Crystal record: Mg3Zn4S7 (R3m)

Mg3Zn4S7 was built from Mg3Zn4Se7 (R3m; itself made from ZnSe by substitution) by replacing Se by S.

We optimised the atoms and lattice with plane-wave r2SCAN, keeping the symmetry. For comparison we relaxed it with the hybrid HSE06.

Computing times, on virtual CPUs of a shared AMD EPYC server
Method | k-points | One run
r2SCAN | 8×8×8 | 2.1 min on 2 CPUs
RS-DDH+SOC | 4×4×4 | 4 min on 12 CPUs
HSE06 | 4×4×4 | 94 s on 4 CPUs
One run is the wall time to compute the 14-atom cell from scratch, at fixed geometry with those k-points, plus any analysis of its bands, orbitals and charges, which differs between methods. One run of RS-DDH+SOC leaves out the run for its permittivity. Semilocal runs correct the energies, forces and stresses of HSE06 for a coarse k-mesh, and a single run's time leaves them out.

The formation energy's elemental references include the S8 molecule. For the thermal conductivity, force constants were fitted to randomly displaced supercells, with k-meshes of their own, for the phonons' Boltzmann equation with three-phonon, four-phonon and isotope scattering. The crystal is perfect, ordered and at its 0 K volume, and conduction and scattering by electrons are left out. With r2SCAN or PBEsol, half of about 90 measured crystals came within a fifth and nine in ten within a factor of 2, not counting the softest and most anharmonic, for which no value is given. A random alloy can conduct several times less than an ordered one, and tens of times less if its masses differ widely. A learned potential lacks long-range dipole forces, and is typically 10 to 25% from DFT. The HSE06 k-mesh is coarse, which can put its gap about 0.05 eV off.

data_Mg3Zn4S7
_symmetry_space_group_name_H-M 'R3m'
_symmetry_Int_Tables_number 160
_cell_length_a 3.886
_cell_length_b 3.886
_cell_length_c 66.956
_cell_angle_alpha 90
_cell_angle_beta 90
_cell_angle_gamma 120
loop_
_atom_site_label
_atom_site_fract_x
_atom_site_fract_y
_atom_site_fract_z
Mg1 0 0 0.0001
Mg2 0 0 0.2835
Mg3 0 0 0.7166
Zn1 0 0 0.5689
Zn2 0 0 0.8563
Zn3 0 0 0.1437
Zn4 0 0 0.4312
S1 0 0 0.3201
S2 0 0 0.6038
S3 0 0 0.8912
S4 0 0 0.1786
S5 0 0 0.466
S6 0 0 0.7532
S7 0 0 0.0367

Band gap (eV): r2SCAN gives 2.86, HSE06 gives 3.45
Formation energy (eV/atom): r2SCAN gives −1.271, HSE06 gives −1.221
Volume per atom (Å³): r2SCAN gives 20.85, HSE06 gives 21.09
Mean lattice thermal conductivity at 300 K (W/(m K)): r2SCAN gives 15.3

In r2SCAN the gap is direct; the valence edge is mainly S p; the conduction edge is mainly Zn s and S s.

At 0 K, r2SCAN finds no imaginary vibration at the zone centre.